Crystal record: V3CuP4O16 (Pm)

The starting structure is Materials Project mp-775334.

Method
VASP relaxed the atoms and the lattice in PBE+U, with PBE PAW potentials (O, P, V_pv, Cu), a 520 eV cutoff, Gaussian smearing of 0.05 eV, U = 3.25 eV on V d and 5×4×2 k-points along the computed cell's own vectors. r2SCAN was run once at that geometry, with no U, from the same starting spins. The spins are collinear and spin–orbit coupling is left out, so no moment has an orbital part. An atom's moment is the part within a sphere round it, so the atoms' moments needn't add up to the cell's. In a test, such moments on V to Ni lay typically 0.2 to 0.4 μB from measured ordered moments. In a test, a search of spin orders like the one below ended with antiparallel spins for three in four known antiferromagnets, and with parallel ones for seven in eight ferromagnets.

Computing times, on virtual CPUs of a shared server
Method | k-points | Work | Runs | Total CPU time
PBE+U (VASP) | 5×4×2 | 1 cell of 24 atoms, relaxed | 6 | 5.6 h
r2SCAN (VASP) | 5×4×2 | 1 cell of 24 atoms, fixed geometry | 1 | 2.3 h
A total includes any relaxation, mostly from another method's geometry, and further runs for band edges, spin states, other properties or references, whose cells and meshes can differ.

The PBE+U formation energy is against the pure elements, each relaxed by the same method but with no U on V. It includes the fitted corrections of Wang et al. (2021) that the Materials Project uses: −0.687 eV for each O and −1.700 eV for each V. In a test on known compounds, such values lay typically 0.05 eV per atom from measured enthalpies, and over 0.18 in one case of ten. It doesn't show whether the crystal is stable against other compounds.

Structure
The crystal is monoclinic (Pm). Its 24-atom cell in extended XYZ format, in Å:
24
Lattice="4.9352 0 -0.0137 0 5.9276 0 -0.2964 0 9.999" pbc="T T T"
O 4.109 2.964 5.475
O 3.508 4.119 3.26
O 3.508 1.809 3.26
O 3.68 0 6.257
O 3.606 0 1.193
O 3.452 4.165 8.323
O 3.452 1.763 8.323
O 3.315 2.964 0.565
O 1.494 0 9.464
O 1.428 1.27 1.631
O 1.428 4.658 1.631
O 1.224 2.964 8.793
O 0.874 2.964 3.651
O 0.978 1.2 6.714
O 0.978 4.728 6.714
O 0.509 0 4.48
P 4.318 2.964 3.968
P 2.724 2.964 9.054
P 2.098 0 0.957
P 0.238 0 5.975
V 2.379 0 7.705
V 2.153 2.964 2.158
V -0.068 2.964 7.316
Cu 4.28 0 2.955

Spin moments in μB, in the same order of atoms:
PBE+U: −0.01 0.04 0.04 −0.01 0.08 −0.01 −0.01 −0.01 0.00 −0.03 −0.03 −0.01 0.00 −0.01 −0.01 0.05 0.00 0.01 0.00 0.01 1.90 1.11 1.91 0.62
r2SCAN: −0.01 0.04 0.04 −0.01 0.07 −0.01 −0.01 −0.01 −0.01 −0.04 −0.04 −0.01 0.01 0.00 0.00 0.04 0.00 0.01 0.00 0.01 1.83 1.16 1.86 0.69

Results
Property | Method and value
Net spin moment of the 24-atom cell | PBE+U gives 6.00 μB, r2SCAN gives 6.00 μB
Formation energy | PBE+U gives −2.503 eV/atom
Volume | PBE+U gives 12.19 Å³ per atom

In PBE+U the state given has parallel spins, and a gap at the computed k-points. Its spins started with sizes of 3 μB on V and 1 μB on Cu. The crystal was first relaxed from a start with parallel spins, and two other patterns of signs were then tried at that geometry. The first state is the one given. The nearest other had antiparallel spins that don't cancel, with a net moment of 1.03 μB for this cell, and lay 113 meV per atom of Cu or V above it. An order that wasn't tried may lie lower. The relaxation kept the symmetry of the atoms and their starting spins. Any distortions of under 0.02 Å were then averaged out.